GaFe3O6 (R3)

This crystal was built from InFe3O6 (R3; itself made from Fe2O3 by substitution) by replacing In by Ga.

We optimised the atoms and lattice with plane-wave PBEsol in Quantum ESPRESSO, keeping the symmetry. We then ran the hybrid HSE06 (VASP) and PBE+U (VASP; U = 4 eV on Fe d) on the result.

Computing times, on virtual CPUs of a shared server
Method | k-points | One run
PBEsol (Quantum ESPRESSO) | 6×6×6 | 2.3 min on 8 CPUs
PBE+U (VASP) | 6×6×6 | not given
r2SCAN+rVV10 (VASP) | 6×6×6 | not given
HSE06 (VASP) | 3×3×3 | not given
One run is the wall time to compute the 10-atom cell from scratch, at fixed geometry with those k-points, plus any analysis of its bands, orbitals and charges, which differs between methods.

The HSE06 k-mesh misses a band edge, which was reached by a step of 0.11 eV along the PBEsol bands. Bulk GaFe3O6 was computed with one antiparallel order, which can lower its symmetry. At its relaxed geometry under PBEsol, the parallel order ends about 345 meV per magnetic atom higher, and no other order was tried.

Band gap (eV): PBEsol gives 0.54, HSE06 gives 3.29, PBE+U gives 2.03
Formation energy (eV/atom): PBEsol gives −1.461
Spin moment per atom (μB): PBEsol gives 0.50, HSE06 gives 0.50, PBE+U gives 0.50
Volume per atom (Å³): PBEsol gives 9.75

In PBEsol the valence edge is mainly O p and Fe d; the conduction edge is mainly Fe d. In VASP, PBEsol gives a band gap of 0.41 eV. The machine-learned potential SevenNet-0 disagrees on the volume per atom, giving 10.47 Å³.

At 0 K, the machine-learned potential SevenNet-0 finds no imaginary vibration in a supercell of 80 atoms.

{"space_group": "R3 (No. 146, hexagonal axes)", "abc_angstrom": [4.981, 4.981, 13.609], "angles": [90, 90, 120], "sites": [["O", "9b", 0.3556, 0.0282, 0.0843], ["O", "9b", 0.3049, 0.3046, 0.2488], ["Fe", "3a", 0, 0, 0.6429], ["Fe", "3a", 0, 0, 0.146], ["Fe", "3a", 0, 0, 0.3576], ["Ga", "3a", 0, 0, 0.8543]]}